Crystal record: Sr2ZnCdC4N8 (Amm2)

This crystal was built from SrZnC2N4 (Cmcm) by replacing 50% of the Zn by Cd in an ordered pattern.

r2SCAN: meta-GGA DFT (our DFT code), gave the structure
HSE06: hybrid DFT (our DFT code), at the r2SCAN geometry
PBEsol: plane-wave DFT (our DFT code), relaxed for itself

Computing times, on virtual CPUs of a shared AMD EPYC server
Method | k-points | One run
r2SCAN (our DFT code) | 7×4×7 | 2.2 min on 1 CPU
PBEsol (our DFT code) | 7×4×7 | 88 s on 1 CPU
LAK (VASP) | 7×4×7 | not given
TASK (VASP) | 7×4×7 | not given
Hartree-Fock (VASP) | 4×2×4 | not given
HSE06 (our DFT code) | 4×2×4 | 54 s on 2 CPUs
One run is the wall time to compute the 16-atom cell from scratch, at fixed geometry with those k-points, plus any analysis of its bands, orbitals and charges, which differs between methods.

A machine-learned potential finds that this structure, once disturbed, distorts and gains at least 6 meV per atom. The formation energy's elemental references include diamond-cubic C.

Property | r2SCAN | HSE06 | PBEsol
Band gap (eV) | 3.03 | 3.92 | 2.65
Formation energy (eV/atom) | −0.538 | n/a | −0.435
Volume per atom (Å³) | 15.25 | n/a | 14.99
Harmonic-mean electron mass (m_e) | 0.848 | n/a | 0.956

In r2SCAN the gap is direct; the valence edge is mainly N p. Hartree-Fock typically makes a semiconductor's gap 5.9 eV too wide. Hartree-Fock in the program VASP disagrees on the band gap, giving 10.65 eV.

At 0 K, r2SCAN finds it unstable, with imaginary vibration at the zone centre (down to 98i cm⁻¹).

The crystal is orthorhombic (Amm2). Its primitive cell in extended XYZ format, in Å:
16
Lattice="3.6918 0 0 0 0 6.5658 1.8459 -10.0638 0" pbc="T T T"
C 3.692 -0.068 3.209
C 3.692 -0.068 0.074
C 3.692 -5.278 4.924
C 1.846 -4.652 1.641
N 3.692 -6.526 4.924
N 1.846 -3.392 1.641
N 3.692 -4.078 4.924
N 1.846 -5.855 1.641
N 1.846 -8.908 0.155
N 3.692 -1.292 6.563
N 3.692 -1.292 3.286
N 1.846 -8.908 3.128
Cd 1.846 -7.628 4.924
Zn 3.692 -2.489 1.641
Sr 1.846 -2.372 4.924
Sr 3.692 -7.639 1.641